Relaxed structures: In2Al5P3As4

One point defect at a time was put into In2Al5P3As4: P vacancy (next to 1 Al and 3 In); In vacancy (next to 1 As and 3 P). The perfect cell has 42 atoms. Its lattice was held, and the atoms relaxed.

In2Al5P3As4 (P1), relaxed in PBEsol:
42
Lattice="0.0004 -6.9858 0.0001 -6.0501 -3.4926 -0.0001 -2.0174 -1.1638 -23.0506" pbc="T T T"
As -6.051 -8.15 -20.698
As -4.034 -4.657 -20.698
As -2.018 -1.164 -20.698
Al -4.034 -6.985 -19.891
Al -6.051 -3.492 -19.891
Al -2.017 -3.493 -19.891
P -4.033 -6.985 -17.537
P -6.05 -3.492 -17.537
P -2.017 -3.492 -17.537
In -6.05 -5.821 -16.613
In -2.017 -5.821 -16.613
In -4.034 -2.328 -16.613
P -6.051 -5.821 -14.082
P -2.017 -5.821 -14.082
P -4.034 -2.328 -14.082
In -6.05 -8.15 -13.156
In -4.034 -4.657 -13.156
In -2.017 -1.164 -13.156
As -6.05 -8.149 -10.527
As -4.033 -4.657 -10.527
As -2.017 -1.164 -10.527
Al -4.033 -6.985 -9.727
Al -6.05 -3.492 -9.727
Al -2.017 -3.492 -9.727
As -4.034 -6.986 -7.268
As -6.051 -3.493 -7.268
As -2.017 -3.493 -7.268
Al -6.05 -5.821 -6.457
Al -2.017 -5.821 -6.457
Al -4.034 -2.328 -6.457
As -6.05 -5.821 -4.001
As -2.016 -5.821 -4.001
As -4.033 -2.328 -4.001
Al -6.05 -8.15 -3.189
Al -4.033 -4.657 -3.189
Al -2.017 -1.164 -3.189
P -6.05 -8.15 -0.817
P -4.033 -4.657 -0.817
P -2.017 -1.164 -0.817
Al -4.033 -6.986 -0.105
Al -6.05 -3.493 -0.105
Al -2.017 -3.493 -0.105

A neutral P vacancy (next to 1 Al and 3 In) in In2Al5P3As4 (P1), 42-atom cell, relaxed in PBEsol:
41
Lattice="0.0004 -6.9858 0.0001 -6.0501 -3.4926 -0.0001 -2.0174 -1.1638 -23.0506" pbc="T T T"
As -6.029 -8.123 -20.607
As -1.984 -1.159 -20.607
As -3.975 -4.623 -20.547
Al -6.03 -10.45 -19.778
Al -3.999 -6.982 -19.778
Al -1.949 -3.453 -19.697
P -6.137 -10.443 -17.444
P -4.047 -7.078 -17.444
In -6.356 -5.997 -16.862
In -2.141 -5.492 -16.733
In -3.812 -2.6 -16.733
P -6.082 -5.839 -14.263
P -2.041 -5.805 -14.175
P -4.032 -2.357 -14.175
In -6.066 -8.138 -13.263
In -2.015 -1.183 -13.263
In -4.069 -4.677 -13.235
As -6.045 -8.153 -10.599
As -2.017 -8.144 -10.599
As -4.047 -4.664 -10.581
Al -6.054 -10.478 -9.768
Al -4.035 -6.99 -9.768
Al -2.016 -3.492 -9.788
As -6.048 -10.476 -7.285
As -4.03 -6.985 -7.285
As -2.012 -3.49 -7.299
Al -6.047 -5.819 -6.457
Al -2.013 -5.817 -6.462
Al -4.028 -2.327 -6.463
As -4.024 -9.308 -3.983
As -6.037 -5.814 -3.971
As -2.006 -5.816 -3.983
Al -6.042 -8.146 -3.148
Al -2.009 -8.145 -3.148
Al -4.014 -4.646 -3.146
P -6.038 -8.151 -0.753
P -2.012 -8.139 -0.753
P -4.002 -4.639 -0.751
Al -4.036 -6.965 -0.034
Al -6.034 -3.506 -0.034
Al -1.98 -3.471 0.002

A neutral In vacancy (next to 1 As and 3 P) in In2Al5P3As4 (P1), 42-atom cell, spin-polarized, relaxed in PBEsol:
41
Lattice="0.0004 -6.9858 0.0001 -6.0501 -3.4926 -0.0001 -2.0174 -1.1638 -23.0506" pbc="T T T"
As -6.053 -8.15 -20.674
As -2.019 -1.166 -20.674
As -4.037 -4.658 -20.646
Al -6.062 -10.473 -19.829
Al -4.036 -6.998 -19.829
Al -2.01 -3.489 -19.829
P -6.077 -10.467 -17.468
P -4.038 -7.013 -17.469
P -2.001 -3.483 -17.469
In -6.027 -5.807 -16.476
In -2.05 -5.807 -16.472
In -4.038 -2.363 -16.472
P -5.727 -5.634 -13.956
P -2.349 -5.633 -13.951
P -4.037 -2.71 -13.951
In -6.054 -8.151 -13.308
In -2.02 -1.167 -13.308
As -6.047 -8.147 -10.629
As -4.029 -4.654 -10.553
As -2.013 -1.163 -10.629
Al -6.064 -10.466 -9.83
Al -4.029 -7.004 -9.829
Al -1.995 -3.48 -9.825
As -4.029 -6.977 -7.332
As -6.041 -3.493 -7.332
As -2.018 -3.493 -7.328
Al -4.03 -9.311 -6.514
Al -6.046 -5.819 -6.514
Al -2.012 -5.82 -6.514
As -4.032 -9.31 -4.035
As -6.048 -5.82 -4.035
As -2.013 -5.823 -4.035
Al -6.05 -8.148 -3.204
Al -4.03 -4.655 -3.209
Al -2.015 -1.165 -3.204
P -6.052 -8.149 -0.817
P -4.031 -4.656 -0.82
P -2.017 -1.167 -0.817
Al -4.033 -6.986 -0.091
Al -6.05 -3.493 -0.091
Al -2.017 -3.493 -0.074
